Relaxed structures: MgCd2Hg2S5

In MgCd2Hg2S5, every S atom was replaced by Se or Te. Each began in the structure of MgCd2Hg2S5, and the atoms and the lattice relaxed within its symmetry.

MgCd2Hg2S5 (Imm2), relaxed in PBEsol (our DFT code):
{"group": "Imm2", "cell": {"a": 4.121, "b": 4.122, "c": 28.838}, "sites": [["Cd", "2b", 0, 0.5, 0.5983], ["Cd", "2b", 0, 0.5, 0.9975], ["Hg", "2b", 0, 0.5, 0.2002], ["Hg", "2b", 0, 0.5, 0.8033], ["Mg", "2b", 0, 0.5, 0.4007], ["S", "2a", 0, 0, 0.1487], ["S", "2a", 0, 0, 0.3548], ["S", "2a", 0, 0, 0.5479], ["S", "2a", 0, 0, 0.7517], ["S", "2a", 0, 0, 0.9469]]}

MgCd2Hg2S5 (Imm2), relaxed in LDA (CP2K):
{"group": "Imm2", "cell": {"a": 4.105, "b": 4.106, "c": 28.634}, "sites": [["Cd", "2a", 0, 0, 0.5988], ["Cd", "2a", 0, 0, 0.9975], ["Hg", "2a", 0, 0, 0.2005], ["Hg", "2a", 0, 0, 0.8029], ["Mg", "2a", 0, 0, 0.4002], ["S", "2b", 0, 0.5, 0.1493], ["S", "2b", 0, 0.5, 0.3539], ["S", "2b", 0, 0.5, 0.5483], ["S", "2b", 0, 0.5, 0.7516], ["S", "2b", 0, 0.5, 0.947]]}

MgCd2Hg2Se5 (Imm2), relaxed in PBEsol (our DFT code):
{"group": "Imm2", "cell": {"a": 4.309, "b": 4.31, "c": 30.152}, "sites": [["Cd", "2a", 0, 0, 0.5986], ["Cd", "2a", 0, 0, 0.998], ["Hg", "2a", 0, 0, 0.2001], ["Hg", "2a", 0, 0, 0.8026], ["Mg", "2a", 0, 0, 0.4007], ["Se", "2b", 0, 0.5, 0.1488], ["Se", "2b", 0, 0.5, 0.354], ["Se", "2b", 0, 0.5, 0.5483], ["Se", "2b", 0, 0.5, 0.7513], ["Se", "2b", 0, 0.5, 0.9476]]}

MgCd2Hg2Se5 (Imm2), relaxed in LDA (CP2K):
{"group": "Imm2", "cell": {"a": 4.282, "b": 4.283, "c": 29.939}, "sites": [["Cd", "2a", 0, 0, 0.5989], ["Cd", "2a", 0, 0, 0.9983], ["Hg", "2a", 0, 0, 0.2001], ["Hg", "2a", 0, 0, 0.8021], ["Mg", "2a", 0, 0, 0.4004], ["Se", "2b", 0, 0.5, 0.1491], ["Se", "2b", 0, 0.5, 0.3534], ["Se", "2b", 0, 0.5, 0.5487], ["Se", "2b", 0, 0.5, 0.7512], ["Se", "2b", 0, 0.5, 0.9479]]}

MgCd2Hg2Te5 (Imm2), relaxed in r2SCAN (our DFT code):
{"group": "Imm2", "cell": {"a": 4.642, "b": 4.643, "c": 32.532}, "sites": [["Cd", "2b", 0, 0.5, 0.5995], ["Cd", "2b", 0, 0.5, 0.9989], ["Hg", "2b", 0, 0.5, 0.2003], ["Hg", "2b", 0, 0.5, 0.8011], ["Mg", "2b", 0, 0.5, 0.4001], ["Te", "2a", 0, 0, 0.1496], ["Te", "2a", 0, 0, 0.3521], ["Te", "2a", 0, 0, 0.5492], ["Te", "2a", 0, 0, 0.7507], ["Te", "2a", 0, 0, 0.9484]]}

MgCd2Hg2Te5 (Imm2), relaxed in PBEsol (our DFT code):
{"group": "Imm2", "cell": {"a": 4.605, "b": 4.605, "c": 32.197}, "sites": [["Cd", "2a", 0, 0, 0.5996], ["Cd", "2a", 0, 0, 0.9993], ["Hg", "2a", 0, 0, 0.2001], ["Hg", "2a", 0, 0, 0.8008], ["Mg", "2a", 0, 0, 0.4002], ["Te", "2b", 0, 0.5, 0.1496], ["Te", "2b", 0, 0.5, 0.3515], ["Te", "2b", 0, 0.5, 0.5495], ["Te", "2b", 0, 0.5, 0.7504], ["Te", "2b", 0, 0.5, 0.9491]]}

MgCd2Hg2Te5 (Imm2), relaxed in LDA (CP2K):
{"group": "Imm2", "cell": {"a": 4.579, "b": 4.58, "c": 32.053}, "sites": [["Cd", "2a", 0, 0, 0.0003], ["Cd", "2a", 0, 0, 0.4004], ["Hg", "2a", 0, 0, 0.1995], ["Hg", "2a", 0, 0, 0.8], ["Mg", "2a", 0, 0, 0.5997], ["Te", "2b", 0, 0.5, 0.1488], ["Te", "2b", 0, 0.5, 0.3505], ["Te", "2b", 0, 0.5, 0.5506], ["Te", "2b", 0, 0.5, 0.7497], ["Te", "2b", 0, 0.5, 0.9504]]}

MgCd2Hg2Se5 (Imm2), held on the lattice of MgCd2Hg2S5, relaxed in r2SCAN (our DFT code):
{"group": "Imm2", "cell": {"a": 4.148, "b": 4.149, "c": 29.131}, "sites": [["Cd", "2b", 0, 0.5, 0.5981], ["Cd", "2b", 0, 0.5, 0.9968], ["Hg", "2b", 0, 0.5, 0.2004], ["Hg", "2b", 0, 0.5, 0.8038], ["Mg", "2b", 0, 0.5, 0.4008], ["Se", "2a", 0, 0, 0.1486], ["Se", "2a", 0, 0, 0.3558], ["Se", "2a", 0, 0, 0.5475], ["Se", "2a", 0, 0, 0.7521], ["Se", "2a", 0, 0, 0.946]]}

MgCd2Hg2Se5 (Imm2), held on the lattice of MgCd2Hg2S5, relaxed in PBEsol (our DFT code):
{"group": "Imm2", "cell": {"a": 4.121, "b": 4.122, "c": 28.838}, "sites": [["Cd", "2a", 0, 0, 0.5981], ["Cd", "2a", 0, 0, 0.9971], ["Hg", "2a", 0, 0, 0.2002], ["Hg", "2a", 0, 0, 0.8036], ["Mg", "2a", 0, 0, 0.4009], ["Se", "2b", 0, 0.5, 0.1485], ["Se", "2b", 0, 0.5, 0.3554], ["Se", "2b", 0, 0.5, 0.5477], ["Se", "2b", 0, 0.5, 0.7519], ["Se", "2b", 0, 0.5, 0.9466]]}

MgCd2Hg2Se5 (Imm2), held on the lattice of MgCd2Hg2S5, relaxed in LDA (CP2K):
{"group": "Imm2", "cell": {"a": 4.105, "b": 4.107, "c": 28.633}, "sites": [["Cd", "2b", 0, 0.5, 0.5982], ["Cd", "2b", 0, 0.5, 0.9974], ["Hg", "2b", 0, 0.5, 0.2002], ["Hg", "2b", 0, 0.5, 0.8033], ["Mg", "2b", 0, 0.5, 0.4009], ["Se", "2a", 0, 0, 0.1486], ["Se", "2a", 0, 0, 0.3551], ["Se", "2a", 0, 0, 0.5478], ["Se", "2a", 0, 0, 0.7518], ["Se", "2a", 0, 0, 0.9468]]}
